Computed properties of Hg2PbGeO6 (R32)

This crystal was modelled from HgSnO3 (R3c; itself made from Al2O3 by substitution) by replacing Sn by Pb, then making a 2 + 2 superlattice of Pb and Ge (0001) planes (on the ordered crystal's own axes).

VASP relaxed the cell in PBEsol, with PBE PAW potentials (O, Ge_d, Hg, Pb_d), a 520 eV cutoff, Gaussian smearing of 0.02 eV. A copy was also relaxed with the machine-learned potential MACE-MPA-0 and revPBE (Quantum ESPRESSO).

Computing times, on virtual CPUs of a shared server
Method | k-points | One run
PBEsol (VASP) | 5×5×5 | not given
revPBE (Quantum ESPRESSO) | 5×5×5 | 2.2 min on 8 CPUs
r2SCAN (GPAW) | 5×5×5 | not given
MACE-MPA-0 | n/a | 1.5 s on 1 CPU
One run is the wall time to compute the 20-atom cell from scratch, at fixed geometry with those k-points, plus any analysis of its bands, orbitals and charges, which differs between methods.

A machine-learned potential finds that this structure, once disturbed, distorts and gains at least 9 meV per atom.

The crystal is trigonal (R32). Its primitive cell in fractional coordinates:
a, b, c = 5.546, 5.546, 9.868 Å; α, β, γ = 90°, 73.68°, 120°
O 0.9 0.8544 0.65
O 0.9 0.3394 0.15
O 0.8238 0.0907 0.8803
O 0.771 0.6041 0.4197
O 0.3044 0.45 0.65
O 0.2894 0.95 0.15
O 0.4956 0.0456 0.65
O 0.5106 0.5606 0.15
O 0.3867 0.2959 0.8803
O 0.4133 0.8093 0.4197
O 0.029 0.7331 0.8803
O 0.9762 0.1669 0.4197
Ge 0.1569 0.0785 0.7646
Ge 0.6431 0.8215 0.5354
Pb 0.1407 0.5703 0.289
Pb 0.6593 0.3297 0.011
Hg 0.4107 0.7054 0.8839
Hg 0.3893 0.1946 0.4161
Hg 0.9 0.45 0.65
Hg 0.9 0.95 0.15

Formation energy (eV/atom): PBEsol gives −0.861, MACE-MPA-0 gives −0.897
Volume per atom (Å³): PBEsol gives 12.43, MACE-MPA-0 gives 13.12, revPBE gives 13.28

It has no band gap in PBEsol.

At 0 K, MACE-MPA-0 finds it unstable, with imaginary vibration at the zone centre (down to 56i cm⁻¹).